Computed properties of Ta6Nb6Pd3Pt (R3)

Ta6Nb6Pd3Pt was built from Ta3Nb3Pt2 (R32) by replacing 75% of the Pt by Pd in an ordered pattern.

Method
r2SCAN: meta-GGA DFT (VASP), gave the structure
PBEsol: plane-wave DFT (Quantum ESPRESSO), relaxed for itself
MACE-MPA-0: machine-learned potential, relaxed for itself

Computing times, on virtual CPUs of a shared AMD EPYC server
Method | k-points | One run
r2SCAN (VASP) | 6×6×6 | not given
r2SCAN (GPAW) | 6×6×6 | 12 min on 8 CPUs
PBEsol (Quantum ESPRESSO) | 6×6×6 | not given
mBEEF (VASP) | 6×6×6 | not given
MACE-MPA-0 | n/a | under 1 s on 1 CPU
One run is the wall time to compute the 16-atom cell from scratch, at fixed geometry with those k-points, plus any analysis of its bands, orbitals and charges, which differs between methods.

The density of states is a broadened average over interpolated bands, and can be 20% or more from the value at the Fermi level itself.

Structure
data_Ta6Nb6Pd3Pt
_symmetry_space_group_name_H-M 'R3'
_symmetry_Int_Tables_number 146
_cell_length_a 7.312
_cell_length_b 7.312
_cell_length_c 17.923
_cell_angle_alpha 90
_cell_angle_beta 90
_cell_angle_gamma 120
loop_
_atom_site_label
_atom_site_fract_x
_atom_site_fract_y
_atom_site_fract_z
Nb1 0.2479 0.248 0.2502
Nb2 0.6665 0.0846 0.0833
Ta1 0.0827 0.4159 0.1663
Ta2 0.0012 0.2529 0.0002
Pd1 0 0 0.1226
Pd2 0 0 0.6225
Pt1 0 0 0.3774
Pd3 0 0 0.8774

Properties
Property | r2SCAN | PBEsol | MACE-MPA-0
Formation energy (eV/atom) | −0.244 | −0.239 | −0.213
Volume per atom (Å³) | 17.29 | 16.89 | 17.31
Bulk modulus (GPa) | n/a | n/a | 195
Density of states within 0.4 eV of E_F (states/eV per atom) | 0.99 | 1.03 | n/a

It has no band gap in r2SCAN, and the states at the Fermi level are mainly Nb d and Ta d.

Stability
At 0 K, MACE-MPA-0 finds no imaginary vibration at the zone centre.